Relaxed structures: HfS2

The crystal structure of HfS2 was changed from octahedral (1T) to Fd-3m, pyrite or R-3m. The composition was held, and the atoms and the lattice relaxed within each structure's symmetry.

HfS2 (P-3m1), relaxed in LDA (VASP):
{"group": "P-3m1", "cell": {"a": 3.557, "c": 5.677}, "sites": [["Hf", "1a", 0, 0, 0], ["S", "2d", "1/3", "2/3", 0.2547]]}

HfS2 (P-3m1), relaxed in r2SCAN+D3(BJ)-ATM (our DFT code):
{"group": "P-3m1", "cell": {"a": 3.634, "c": 5.918}, "sites": [["Hf", "1a", 0, 0, 0], ["S", "2d", "1/3", "2/3", 0.2425]]}

HfS2 (Fd-3m), relaxed in r2SCAN+D3(BJ) (our DFT code):
{"group": "Fd-3m", "origin": 2, "cell": {"a": 10.279}, "sites": [["Hf", "16c", 0, 0, 0], ["S", "32e", 0.0028, 0.0028, 0.2472]]}

HfS2 (Fd-3m), relaxed in rVV10 (our DFT code):
{"group": "Fd-3m", "origin": 2, "cell": {"a": 10.371}, "sites": [["Hf", "16c", 0, 0, 0], ["S", "32e", 0.0022, 0.0022, 0.2478]]}

HfS2 (Fd-3m), relaxed in LDA (VASP):
{"group": "Fd-3m", "origin": 2, "cell": {"a": 10.085}, "sites": [["Hf", "16c", 0, 0, 0], ["S", "32e", 0.0009, 0.0009, 0.2491]]}

HfS2 (Pa-3), unstable to distortion according to a learned potential, relaxed in r2SCAN+D3(BJ) (our DFT code):
{"group": "Pa-3", "cell": {"a": 6.255}, "sites": [["Hf", "4a", 0, 0, 0], ["S", "8c", 0.1519, 0.6519, 0.8481]]}

HfS2 (Pa-3), unstable to distortion according to a learned potential, relaxed in rVV10 (our DFT code):
{"group": "Pa-3", "cell": {"a": 6.327}, "sites": [["Hf", "4a", 0, 0, 0], ["S", "8c", 0.151, 0.651, 0.849]]}

HfS2 (Pa-3), unstable to distortion according to a learned potential, relaxed in LDA (VASP):
{"group": "Pa-3", "cell": {"a": 6.176}, "sites": [["Hf", "4a", 0, 0, 0], ["S", "8c", 0.15, 0.65, 0.85]]}

HfS2 (R-3m), relaxed in r2SCAN+D3(BJ) (our DFT code):
{"group": "R-3m", "cell": {"a": 3.633, "c": 17.993}, "sites": [["Hf", "3a", 0, 0, 0], ["S", "6c", 0, 0, 0.2536]]}

HfS2 (R-3m), relaxed in LDA (VASP):
{"group": "R-3m", "cell": {"a": 3.565, "c": 17.576}, "sites": [["Hf", "3a", 0, 0, 0], ["S", "6c", 0, 0, 0.2515]]}

HfS2 (R-3m), relaxed in r2SCAN+D3(BJ)-ATM (our DFT code):
{"group": "R-3m", "cell": {"a": 3.637, "c": 18.121}, "sites": [["Hf", "3a", 0, 0, 0], ["S", "6c", 0, 0, 0.2542]]}
